Relaxed structures: CdZn3SSe3

One point defect at a time was put into CdZn3SSe3: S vacancy; Cd vacancy; Li interstitial. The perfect cell has 32 atoms. Its lattice was held, and the atoms relaxed.

CdZn3SSe3 (R3m), relaxed in LDA (GPAW):
{"group": "R3m", "cell": {"a": 7.91, "c": 9.729}, "sites": [["Cd", "3a", 0, 0, 0.9932], ["S", "3a", 0, 0, 0.738], ["Se", "9b", 0.1743, 0.3485, 0.0877], ["Zn", "9b", 0.1712, 0.3424, 0.3352]]}

A neutral S vacancy in CdZn3SSe3 (R3m), 32-atom cell, relaxed in LDA (GPAW):
{"group": "R3m", "cell": {"a": 15.821, "c": 9.729}, "sites": [["Cd", "3a", 0, 0, 0.1177], ["Cd", "9b", 0.1674, 0.3348, 0.3382], ["S", "9b", 0.001, 0.5005, 0.2609], ["Se", "9b", 0.0781, 0.1561, 0.9195], ["Se", "9b", 0.1569, 0.0784, 0.5707], ["Se", "18c", 0.0849, 0.4115, 0.9057], ["Zn", "9b", 0.0848, 0.1696, 0.6695], ["Zn", "9b", 0.1687, 0.0844, 0.3236], ["Zn", "18c", 0.0895, 0.4207, 0.6565]]}

A neutral Cd vacancy in CdZn3SSe3 (R3m), 32-atom cell, spin-polarized, relaxed in LDA (GPAW):
{"group": "R3m", "cell": {"a": 15.821, "c": 9.729}, "sites": [["Cd", "9b", 0.0009, 0.5004, 0.006], ["S", "3a", 0, 0, 0.2449], ["S", "9b", 0.0003, 0.5002, 0.2629], ["Se", "9b", 0.0769, 0.1537, 0.9196], ["Se", "9b", 0.1585, 0.0792, 0.5782], ["Se", "18c", 0.0875, 0.4109, 0.9119], ["Zn", "9b", 0.0855, 0.171, 0.674], ["Zn", "9b", 0.156, 0.078, 0.3274], ["Zn", "18c", 0.0913, 0.422, 0.6621]]}

A neutral Li interstitial in CdZn3SSe3 (R3m), 32-atom cell, relaxed in LDA (GPAW):
{"group": "R3m", "cell": {"a": 15.821, "c": 9.729}, "sites": [["Cd", "3a", 0, 0, 0.0272], ["Cd", "9b", 0.0008, 0.5004, 0.0052], ["Li", "3a", 0, 0, 0.747], ["S", "3a", 0, 0, 0.2746], ["S", "9b", 0.1697, 0.3394, 0.5928], ["Se", "9b", 0.0854, 0.1707, 0.9094], ["Se", "9b", 0.1582, 0.0791, 0.5815], ["Se", "18c", 0.0872, 0.4125, 0.9121], ["Zn", "9b", 0.091, 0.1819, 0.6585], ["Zn", "9b", 0.1637, 0.0818, 0.3331], ["Zn", "18c", 0.0858, 0.4162, 0.6646]]}
